Relaxed structures: Mg2RhIn

Shear strain was applied to Mg2RhIn between [001] and [010]. The strain is the decrease of the right angle between them, in hundredths of a radian. Indices refer to the conventional cell of the ordered crystal (Cmcm). On the hexagonal axes of the simpler crystal in which Mg and Rh aren't told apart, [001] is of the type <0001> and [010] is of the type <10-10>. Only the atoms relaxed in the strained cells.

Mg2RhIn (Cmcm), +1.2% shear strain between [001] and [010], relaxed in r2SCAN (VASP):
{"group": "C2/m", "cell": {"a": 10.27, "b": 5.846, "c": 4.703, "beta": 90.69}, "sites": [["In", "4i", 0.1718, 0.5, 0.7517], ["Mg", "8j", 0.0848, 0.2378, 0.2509], ["Rh", "4i", 0.1663, 0, 0.7491]]}

Mg2RhIn (Cmcm), +1.2% shear strain between [001] and [010], relaxed in PBEsol (VASP):
{"group": "C2/m", "cell": {"a": 10.235, "b": 5.817, "c": 4.69, "beta": 90.69}, "sites": [["In", "4i", 0.172, 0.5, 0.7516], ["Mg", "8j", 0.0849, 0.2381, 0.2509], ["Rh", "4i", 0.167, 0, 0.7493]]}

Mg2RhIn (Cmcm), +2.4% shear strain between [001] and [010], relaxed in r2SCAN (VASP):
{"group": "C2/m", "cell": {"a": 10.27, "b": 5.846, "c": 4.703, "beta": 91.38}, "sites": [["In", "4i", 0.1717, 0.5, 0.7535], ["Mg", "8j", 0.0849, 0.2379, 0.2518], ["Rh", "4i", 0.1659, 0, 0.7481]]}

Mg2RhIn (Cmcm), +2.4% shear strain between [001] and [010], relaxed in PBEsol (VASP):
{"group": "C2/m", "cell": {"a": 10.235, "b": 5.817, "c": 4.69, "beta": 91.38}, "sites": [["In", "4i", 0.172, 0.5, 0.7533], ["Mg", "8j", 0.085, 0.2382, 0.2517], ["Rh", "4i", 0.1666, 0, 0.7484]]}

Mg2RhIn (Cmcm), +3.6% shear strain between [001] and [010], relaxed in r2SCAN (VASP):
{"group": "C2/m", "cell": {"a": 10.271, "b": 5.846, "c": 4.703, "beta": 92.06}, "sites": [["In", "4i", 0.1717, 0.5, 0.7554], ["Mg", "8j", 0.0851, 0.238, 0.2527], ["Rh", "4i", 0.1653, 0, 0.7471]]}

Mg2RhIn (Cmcm), +3.6% shear strain between [001] and [010], relaxed in PBEsol (VASP):
{"group": "C2/m", "cell": {"a": 10.236, "b": 5.817, "c": 4.69, "beta": 92.06}, "sites": [["In", "4i", 0.172, 0.5, 0.755], ["Mg", "8j", 0.0852, 0.2383, 0.2527], ["Rh", "4i", 0.1661, 0, 0.7478]]}
